Relaxed structures: AlAs

Hydrostatic pressure was applied to AlAs. The atoms and the lattice relaxed at each pressure.

AlAs (F-43m), relaxed in rVV10 (Quantum ESPRESSO):
{"group": "F-43m", "cell": {"a": 5.762}, "sites": [["Al", "4a", 0, 0, 0], ["As", "4d", 0.25, 0.25, 0.75]]}

AlAs (F-43m), at 0.5 GPa, relaxed in PBEsol (VASP):
{"group": "F-43m", "cell": {"a": 5.668}, "sites": [["Al", "4a", 0, 0, 0], ["As", "4d", 0.25, 0.25, 0.75]]}

AlAs (F-43m), at 0.5 GPa, relaxed in rVV10 (Quantum ESPRESSO):
{"group": "F-43m", "cell": {"a": 5.747}, "sites": [["Al", "4a", 0, 0, 0], ["As", "4d", 0.25, 0.25, 0.75]]}

AlAs (F-43m), at 0.5 GPa, relaxed in r2SCAN (GPAW):
{"group": "F-43m", "cell": {"a": 5.671}, "sites": [["Al", "4a", 0, 0, 0], ["As", "4d", 0.25, 0.25, 0.75]]}

AlAs (F-43m), at 1 GPa, relaxed in rVV10 (Quantum ESPRESSO):
{"group": "F-43m", "cell": {"a": 5.733}, "sites": [["Al", "4a", 0, 0, 0], ["As", "4d", 0.25, 0.25, 0.75]]}

AlAs (F-43m), at 1 GPa, relaxed in r2SCAN (GPAW):
{"group": "F-43m", "cell": {"a": 5.659}, "sites": [["Al", "4a", 0, 0, 0], ["As", "4d", 0.25, 0.25, 0.75]]}

AlAs (F-43m), at 1.5 GPa, relaxed in PBEsol (VASP):
{"group": "F-43m", "cell": {"a": 5.644}, "sites": [["Al", "4a", 0, 0, 0], ["As", "4d", 0.25, 0.25, 0.75]]}

AlAs (F-43m), at 1.5 GPa, relaxed in rVV10 (Quantum ESPRESSO):
{"group": "F-43m", "cell": {"a": 5.72}, "sites": [["Al", "4a", 0, 0, 0], ["As", "4d", 0.25, 0.25, 0.75]]}

AlAs (F-43m), at 1.5 GPa, relaxed in r2SCAN (GPAW):
{"group": "F-43m", "cell": {"a": 5.647}, "sites": [["Al", "4a", 0, 0, 0], ["As", "4d", 0.25, 0.25, 0.75]]}

AlAs (F-43m), at 2 GPa, relaxed in rVV10 (Quantum ESPRESSO):
{"group": "F-43m", "cell": {"a": 5.707}, "sites": [["Al", "4a", 0, 0, 0], ["As", "4d", 0.25, 0.25, 0.75]]}

AlAs (F-43m), at 2 GPa, relaxed in r2SCAN (GPAW):
{"group": "F-43m", "cell": {"a": 5.636}, "sites": [["Al", "4a", 0, 0, 0], ["As", "4d", 0.25, 0.25, 0.75]]}
